Relaxed structures from a DFT study of Br on N's site in GaN (P63mc)

They can include metastable forms, forms that only their symmetry keeps from distorting, and reference structures, such as a clean host or a free molecule. Many lattices were held, and may come from another functional.

A supercell with the defect (1 Br, 36 Ga and 35 N atoms, charge +2), relaxed in r2SCAN:
72
Lattice="9.567 0 0 4.7835 8.2853 0 0 0 10.3854" pbc="T T T"
Ga 4.786 4.606 0.002
N 3.211 1.846 1.941
N 6.351 1.846 1.941
Br 9.565 1.838 1.869
N 7.952 4.617 1.941
N 11.177 4.617 1.941
N 6.382 7.338 1.941
N 12.748 7.338 1.941
N 4.781 4.601 1.955
N 9.565 7.362 1.953
Ga 4.781 0.922 2.584
Ga 3.198 3.687 2.604
Ga 6.364 3.687 2.604
Ga 4.781 6.43 2.604
Ga 7.967 6.44 2.584
Ga 11.162 6.44 2.584
Ga 1.928 0.725 2.756
Ga 7.634 0.725 2.756
Ga 9.565 4.067 2.756
N 4.787 0.921 4.536
N 3.194 3.686 4.547
N 6.379 3.686 4.547
N 4.787 6.444 4.547
N 7.977 6.447 4.536
N 11.163 6.447 4.536
N 1.622 0.909 4.613
N 7.952 0.909 4.613
N 9.57 3.712 4.613
Ga 9.57 1.843 5.194
Ga 3.227 1.867 5.22
Ga 6.346 1.867 5.22
Ga 4.786 4.605 5.199
Ga 7.937 4.624 5.219
Ga 11.202 4.624 5.219
Ga 6.378 7.325 5.22
Ga 12.762 7.325 5.22
Ga 9.57 7.367 5.194
N 3.211 1.853 7.147
N 6.351 1.853 7.147
N 7.946 4.615 7.146
N 11.183 4.615 7.146
N 6.376 7.335 7.146
N 12.753 7.335 7.146
N 9.565 7.363 7.144
N 9.565 1.839 7.167
N 4.781 4.601 7.15
Ga 1.647 0.887 7.702
Ga 7.915 0.887 7.702
Ga 9.564 3.744 7.701
Ga 4.781 0.911 7.796
Ga 3.197 3.686 7.799
Ga 6.365 3.686 7.799
Ga 4.781 6.431 7.799
Ga 7.977 6.446 7.796
Ga 11.152 6.446 7.796
N 1.636 0.901 9.667
N 4.787 0.92 9.746
N 7.937 0.901 9.667
N 9.57 3.73 9.667
N 7.978 6.448 9.746
N 11.162 6.448 9.746
Ga 9.57 1.844 9.795
N 3.191 3.684 9.754
N 6.382 3.684 9.754
N 4.786 6.448 9.753
Ga 3.196 1.844 10.357
Ga 6.377 1.844 10.357
Ga 7.973 4.609 10.357
Ga 11.167 4.609 10.357
Ga 6.382 7.364 10.357
Ga 9.57 7.367 10.376
Ga 12.757 7.364 10.357

A supercell with the defect (1 Br, 96 Ga and 95 N atoms, charge +2), relaxed in r2SCAN:
192
Lattice="12.756 0 0 6.378 11.047 0 0 0 15.5782" pbc="T T T"
N 3.239 1.842 1.949
N 9.516 1.843 1.949
Br 12.757 1.842 1.881
N 6.377 1.858 1.937
N 11.133 4.646 1.949
N 14.376 4.645 1.949
N 9.552 7.356 1.937
N 15.959 7.356 1.937
N 7.995 10.08 1.948
N 17.516 10.081 1.949
N 4.78 4.601 1.953
N 7.974 4.601 1.953
N 6.377 7.367 1.953
N 12.755 7.365 1.953
N 11.161 10.126 1.953
N 14.35 10.126 1.953
Ga 4.843 0.919 2.597
Ga 7.913 0.919 2.597
Ga 3.2 3.688 2.614
Ga 6.377 3.691 2.595
Ga 9.554 3.689 2.614
Ga 4.791 6.439 2.595
Ga 7.964 6.439 2.595
Ga 11.133 6.496 2.597
Ga 14.378 6.496 2.597
Ga 6.377 9.191 2.614
Ga 9.598 9.155 2.597
Ga 12.756 9.206 2.596
Ga 15.914 9.155 2.597
Ga 1.958 0.708 2.753
Ga 10.797 0.71 2.754
Ga 12.754 4.103 2.753
N 6.379 3.682 4.548
N 4.784 6.445 4.548
N 7.975 6.445 4.548
N 12.757 9.207 4.547
N 1.623 0.905 4.606
N 4.786 0.921 4.55
N 7.972 0.921 4.55
N 11.135 0.905 4.606
N 3.187 3.681 4.562
N 9.57 3.682 4.562
N 12.756 3.715 4.606
N 11.162 6.446 4.55
N 14.352 6.446 4.55
N 6.379 9.209 4.562
N 9.569 9.205 4.55
N 15.946 9.205 4.55
Ga 6.379 1.846 5.203
Ga 12.757 1.842 5.194
Ga 3.221 1.857 5.242
Ga 9.537 1.858 5.243
Ga 4.793 4.608 5.197
Ga 7.965 4.608 5.197
Ga 11.133 4.623 5.243
Ga 14.381 4.623 5.242
Ga 6.379 7.355 5.198
Ga 9.564 7.363 5.203
Ga 12.757 7.37 5.199
Ga 15.95 7.363 5.203
Ga 7.975 10.091 5.243
Ga 11.167 10.125 5.199
Ga 14.348 10.125 5.199
Ga 17.539 10.092 5.242
N 6.378 1.842 7.149
N 12.756 1.841 7.139
N 4.786 4.604 7.147
N 7.969 4.604 7.147
N 6.378 7.361 7.147
N 9.565 7.363 7.149
N 12.756 7.365 7.147
N 15.946 7.363 7.149
N 11.162 10.126 7.147
N 14.35 10.126 7.147
N 3.193 1.843 7.174
N 9.562 1.843 7.174
N 11.157 4.605 7.174
N 14.354 4.605 7.174
N 7.972 10.121 7.174
N 17.539 10.121 7.174
Ga 1.594 0.92 7.8
Ga 4.792 0.915 7.797
Ga 7.963 0.915 7.797
Ga 11.162 0.92 7.8
Ga 3.2 3.688 7.802
Ga 6.378 3.683 7.794
Ga 9.555 3.689 7.803
Ga 12.756 3.681 7.8
Ga 4.784 6.443 7.794
Ga 7.971 6.443 7.794
Ga 11.162 6.454 7.798
Ga 14.35 6.454 7.797
Ga 6.378 9.192 7.803
Ga 9.576 9.201 7.798
Ga 12.756 9.205 7.791
Ga 15.936 9.2 7.798
N 4.79 0.917 9.744
N 7.967 0.917 9.744
N 3.197 3.687 9.746
N 6.379 3.683 9.746
N 9.56 3.687 9.746
N 4.784 6.445 9.746
N 7.973 6.445 9.746
N 11.163 6.452 9.744
N 14.351 6.452 9.744
N 6.379 9.198 9.746
N 9.575 9.203 9.745
N 12.757 9.207 9.743
N 15.939 9.203 9.744
N 1.593 0.922 9.758
N 11.164 0.922 9.758
N 12.757 3.681 9.758
Ga 3.204 1.847 10.365
Ga 6.379 1.844 10.384
Ga 9.554 1.847 10.365
Ga 12.757 1.842 10.392
Ga 4.789 4.607 10.387
Ga 7.968 4.607 10.387
Ga 11.151 4.613 10.365
Ga 14.363 4.613 10.365
Ga 6.379 7.359 10.387
Ga 9.566 7.364 10.384
Ga 12.757 7.369 10.384
Ga 15.947 7.364 10.384
Ga 7.976 10.112 10.365
Ga 11.166 10.125 10.384
Ga 14.348 10.125 10.384
Ga 17.538 10.113 10.365
N 6.377 1.845 12.34
N 3.212 1.85 12.319
N 9.543 1.85 12.318
N 4.785 4.604 12.343
N 7.969 4.604 12.343
N 11.14 4.618 12.319
N 14.369 4.618 12.319
N 6.377 7.361 12.343
N 9.563 7.362 12.34
N 12.755 7.366 12.339
N 15.947 7.362 12.34
N 7.975 10.1 12.318
N 11.162 10.125 12.339
N 14.348 10.125 12.34
N 17.535 10.101 12.318
N 12.755 1.841 12.392
Ga 1.656 0.884 12.89
Ga 11.099 0.884 12.891
Ga 12.755 3.754 12.891
Ga 4.794 0.917 12.97
Ga 7.96 0.918 12.97
Ga 3.194 3.685 12.969
Ga 6.377 3.684 12.977
Ga 9.559 3.686 12.969
Ga 4.784 6.442 12.977
Ga 7.97 6.443 12.977
Ga 11.157 6.455 12.97
Ga 14.353 6.455 12.97
Ga 6.377 9.198 12.969
Ga 9.574 9.197 12.97
Ga 12.755 9.206 12.976
Ga 15.936 9.197 12.97
N 1.638 0.896 14.867
N 4.787 0.919 14.931
N 7.971 0.919 14.931
N 11.12 0.897 14.867
N 3.185 3.68 14.938
N 6.378 3.685 14.935
N 9.572 3.68 14.937
N 12.756 3.733 14.867
N 4.786 6.443 14.935
N 7.971 6.444 14.935
N 11.163 6.448 14.93
N 14.35 6.448 14.931
N 6.379 9.211 14.937
N 9.571 9.205 14.93
N 12.757 9.207 14.935
N 15.942 9.206 14.93
Ga 12.757 1.842 14.978
Ga 3.203 1.841 15.554
Ga 6.379 1.846 15.557
Ga 9.555 1.842 15.555
Ga 4.786 4.605 15.572
Ga 7.97 4.605 15.572
Ga 11.155 4.615 15.554
Ga 14.357 4.615 15.555
Ga 6.378 7.362 15.572
Ga 9.564 7.363 15.557
Ga 12.757 7.369 15.567
Ga 15.949 7.363 15.557
Ga 7.98 10.115 15.554
Ga 11.165 10.126 15.567
Ga 14.348 10.126 15.567
Ga 17.534 10.116 15.554

A supercell with the defect (1 Br, 36 Ga and 35 N atoms, charge +2), relaxed in HSE06 with r2SCAN's correction to the forces for the k-mesh:
72
Lattice="9.5511 0 0 4.7755 8.2715 0 0 0 10.3603" pbc="T T T"
Ga 4.778 4.598 0.001
N 3.204 1.842 1.939
N 6.342 1.841 1.939
Br 9.549 1.835 1.862
N 7.941 4.609 1.939
N 11.157 4.61 1.939
N 6.371 7.328 1.939
N 9.548 7.35 1.949
N 12.726 7.328 1.939
N 4.773 4.593 1.952
Ga 4.773 0.921 2.576
Ga 3.192 3.681 2.598
Ga 6.355 3.68 2.598
Ga 4.773 6.42 2.598
Ga 7.953 6.429 2.576
Ga 11.144 6.429 2.576
Ga 1.924 0.724 2.749
Ga 7.623 0.724 2.749
Ga 9.549 4.06 2.749
N 4.779 0.92 4.525
N 3.189 3.68 4.537
N 6.368 3.68 4.537
N 4.779 6.433 4.537
N 7.964 6.437 4.525
N 11.144 6.437 4.525
N 1.619 0.908 4.601
N 7.938 0.908 4.601
N 9.554 3.706 4.6
Ga 9.554 1.84 5.181
Ga 3.222 1.864 5.206
Ga 6.335 1.864 5.206
Ga 4.778 4.598 5.186
Ga 7.924 4.616 5.206
Ga 11.184 4.616 5.206
Ga 6.367 7.312 5.206
Ga 12.74 7.312 5.206
Ga 9.554 7.355 5.18
N 3.205 1.849 7.129
N 6.341 1.849 7.129
N 4.773 4.593 7.134
N 7.933 4.607 7.129
N 11.164 4.607 7.129
N 6.365 7.323 7.129
N 12.732 7.323 7.129
N 9.549 7.35 7.127
N 9.549 1.836 7.154
Ga 1.646 0.885 7.682
Ga 7.9 0.884 7.682
Ga 9.549 3.74 7.682
Ga 4.773 0.91 7.777
Ga 3.191 3.68 7.78
Ga 6.355 3.68 7.779
Ga 4.773 6.421 7.78
Ga 7.963 6.435 7.776
Ga 11.134 6.435 7.776
N 1.632 0.9 9.644
N 7.925 0.9 9.644
N 9.554 3.721 9.644
N 4.778 0.919 9.724
N 3.186 3.678 9.731
N 6.372 3.678 9.731
N 4.778 6.437 9.731
N 7.964 6.437 9.724
N 11.144 6.437 9.724
Ga 9.553 1.84 9.76
Ga 3.189 1.841 10.332
Ga 6.367 1.841 10.332
Ga 7.96 4.6 10.332
Ga 11.148 4.6 10.332
Ga 6.371 7.352 10.332
Ga 9.553 7.355 10.349
Ga 12.736 7.352 10.332

A supercell with the defect (1 Br, 36 Ga and 35 N atoms, charge +2), relaxed in PBEsol with r2SCAN's correction to the forces for the k-mesh:
72
Lattice="9.5416 0 0 4.7708 8.2633 0 0 0 10.3637" pbc="T T T"
Ga 4.774 4.593 0.003
N 3.201 1.842 1.936
N 6.335 1.842 1.936
Br 9.54 1.834 1.859
N 7.93 4.604 1.935
N 11.148 4.604 1.936
N 6.363 7.318 1.936
N 9.539 7.342 1.947
N 12.715 7.318 1.936
N 4.768 4.588 1.951
Ga 4.768 0.92 2.579
Ga 3.189 3.676 2.6
Ga 6.348 3.677 2.6
Ga 4.768 6.412 2.6
Ga 7.946 6.423 2.579
Ga 11.133 6.423 2.579
Ga 1.924 0.722 2.751
Ga 7.614 0.722 2.751
Ga 9.539 4.058 2.751
N 4.774 0.919 4.526
N 3.186 3.677 4.537
N 6.362 3.677 4.538
N 4.774 6.427 4.538
N 7.957 6.431 4.526
N 11.133 6.431 4.526
N 1.618 0.907 4.604
N 7.931 0.907 4.604
N 9.545 3.704 4.604
Ga 9.545 1.839 5.179
Ga 3.219 1.863 5.209
Ga 6.328 1.863 5.209
Ga 4.774 4.593 5.19
Ga 7.916 4.613 5.209
Ga 11.173 4.613 5.209
Ga 6.361 7.305 5.209
Ga 9.545 7.348 5.184
Ga 12.728 7.305 5.209
N 3.203 1.848 7.131
N 6.334 1.848 7.131
N 4.768 4.588 7.136
N 7.924 4.603 7.131
N 11.154 4.602 7.131
N 6.358 7.314 7.131
N 9.539 7.343 7.129
N 12.719 7.314 7.131
N 9.539 1.834 7.15
Ga 1.643 0.884 7.684
Ga 7.893 0.884 7.684
Ga 9.539 3.734 7.684
Ga 4.768 0.908 7.781
Ga 3.187 3.676 7.784
Ga 6.348 3.676 7.784
Ga 4.768 6.414 7.784
Ga 7.955 6.429 7.781
Ga 11.123 6.429 7.781
N 1.633 0.898 9.646
N 7.915 0.898 9.646
N 9.545 3.721 9.646
N 4.774 0.918 9.726
N 3.183 3.675 9.733
N 6.365 3.675 9.733
N 4.774 6.43 9.733
N 7.957 6.431 9.726
N 11.133 6.431 9.726
Ga 9.545 1.839 9.769
Ga 3.187 1.84 10.337
Ga 6.361 1.84 10.337
Ga 7.952 4.596 10.336
Ga 11.137 4.596 10.336
Ga 6.365 7.345 10.336
Ga 12.724 7.345 10.336
Ga 9.545 7.348 10.354
